Relaxed structures: NbVN2

In NbVN2, every Nb atom was replaced by Mo, Ta or W. Each began in the structure of NbVN2, and the atoms and the lattice relaxed within its symmetry.

TaVN2 (P4/mmm), unstable to distortion according to a learned potential, relaxed in PBEsol (Quantum ESPRESSO):
{"group": "P4/mmm", "cell": {"a": 3.009, "c": 4.242}, "sites": [["N", "1a", 0, 0, 0], ["N", "1d", 0.5, 0.5, 0.5], ["Ta", "1c", 0.5, 0.5, 0], ["V", "1b", 0, 0, 0.5]]}

WVN2 (P4/mmm), unstable to distortion according to a learned potential, relaxed in PBEsol (Quantum ESPRESSO) (doubtful):
{"group": "P4/mmm", "cell": {"a": 2.985, "c": 4.181}, "sites": [["N", "1a", 0, 0, 0], ["N", "1d", 0.5, 0.5, 0.5], ["V", "1b", 0, 0, 0.5], ["W", "1c", 0.5, 0.5, 0]]}

MoVN2 (P4/mmm), held on the lattice of NbVN2, spin-polarized, relaxed in PBEsol (Quantum ESPRESSO):
{"group": "P4/mmm", "cell": {"a": 3.006, "c": 4.245}, "sites": [["Mo", "1c", 0.5, 0.5, 0], ["N", "1a", 0, 0, 0], ["N", "1d", 0.5, 0.5, 0.5], ["V", "1b", 0, 0, 0.5]]}
